Relaxed structures: Si3Ge3N8

One point defect at a time was put into Si3Ge3N8: N vacancy (next to 3 Ge); Ge vacancy; H interstitial. The perfect cell has 28 atoms. Its lattice was held, and the atoms relaxed.

A neutral N vacancy (next to 3 Ge) in Si3Ge3N8 (R3), 28-atom cell, spin-polarized, relaxed in PBEsol (Quantum ESPRESSO):
{"group": "R3", "cell": {"a": 9.377, "c": 11.516}, "sites": [["Ge", "9b", 0.04, 0.8451, 0.4597], ["Ge", "9b", 0.0425, 0.8305, 0.9571], ["N", "3a", 0, 0, 0.226], ["N", "3a", 0, 0, 0.7145], ["N", "3a", 0, 0, 0.968], ["N", "9b", 0.0169, 0.4729, 0.5047], ["N", "9b", 0.0202, 0.477, 0.0056], ["N", "9b", 0.0242, 0.5418, 0.7654], ["N", "9b", 0.0267, 0.5386, 0.2645], ["Si", "9b", 0.0376, 0.2073, 0.7083], ["Si", "9b", 0.0406, 0.2076, 0.2083]]}

A neutral Ge vacancy in Si3Ge3N8 (R3), 28-atom cell, spin-polarized, relaxed in PBEsol (Quantum ESPRESSO):
27
Lattice="4.6886 -2.707 3.8386 -4.6886 -2.707 3.8386 0 -5.4139 -3.8386" pbc="T T T"
Si 0.621 -7.086 -1.456
Si 1.153 -4.072 -1.445
N -0.008 -5.412 -1.331
Ge -2.97 -7.786 -0.471
N 2.134 -3.879 0.018
N 0.349 -7.957 0.069
N -2.372 -4.448 0.103
N -2.376 -7.13 1.147
N 2.604 -6.697 1.113
N -0.319 -2.488 1.15
Ge 1.81 -5.101 1.396
Ge -1.177 -4.064 1.443
Ge -0.555 -7.155 1.49
N 0.017 -5.41 1.519
N 2.251 -1.668 1.887
N 2.026 -9.25 2
N -4.423 -5.299 1.984
Si 2.922 -7.781 2.399
N -0.149 -7.973 3.041
N 2.291 -4.314 3.011
N -2.018 -3.934 3.05
Ge 4.107 -4.352 3.372
Si 0.598 -7.109 4.316
Si -1.743 -5.077 4.334
Si 1.158 -4.043 4.316
N 0.021 -5.416 4.519
N -0.063 -5.333 7.408

A neutral H interstitial in Si3Ge3N8 (R3), 28-atom cell, relaxed in PBEsol (Quantum ESPRESSO):
{"group": "R3", "cell": {"a": 9.377, "c": 11.516}, "sites": [["Ge", "9b", 0.046, 0.8355, 0.456], ["Ge", "9b", 0.0476, 0.8262, 0.9572], ["H", "3a", 0, 0, 0.8531], ["N", "3a", 0, 0, 0.2128], ["N", "3a", 0, 0, 0.471], ["N", "3a", 0, 0, 0.7216], ["N", "3a", 0, 0, 0.9506], ["N", "9b", 0.0159, 0.4747, 0.5], ["N", "9b", 0.0168, 0.4762, 0.0004], ["N", "9b", 0.0203, 0.5342, 0.7633], ["N", "9b", 0.0209, 0.5336, 0.2613], ["Si", "9b", 0.0392, 0.2097, 0.7033], ["Si", "9b", 0.0396, 0.207, 0.2048]]}
